Relaxed structures: Sn3N4

The crystal structure of Sn3N4 at 20 GPa was changed from P63/m to Fd-3m, P63 or I-43d. The composition was held, and the atoms and the lattice relaxed at 20 GPa within each structure's symmetry.

Sn3N4 (Fd-3m), at 20 GPa, relaxed in PBEsol (GPAW):
{"group": "Fd-3m", "origin": 2, "cell": {"a": 8.759}, "sites": [["N", "32e", 0.0082, 0.0082, 0.2418], ["Sn", "8b", 0.125, 0.125, 0.625], ["Sn", "16c", 0, 0, 0]]}

Sn3N4 (P63/m), at 20 GPa, started as P63, relaxed in PBEsol (GPAW):
{"group": "P6_3/m", "cell": {"a": 8.203, "c": 3.157}, "sites": [["N", "2c", "1/3", "2/3", 0.25], ["N", "6h", 0.0429, 0.6711, 0.75], ["Sn", "6h", 0.1314, 0.4478, 0.75]]}

Sn3N4 (I-43d), at 20 GPa, relaxed in PBEsol (GPAW):
{"group": "I-43d", "cell": {"a": 6.785}, "sites": [["N", "16c", 0.0407, 0.0407, 0.0407], ["Sn", "12a", 0, 0.25, 0.375]]}
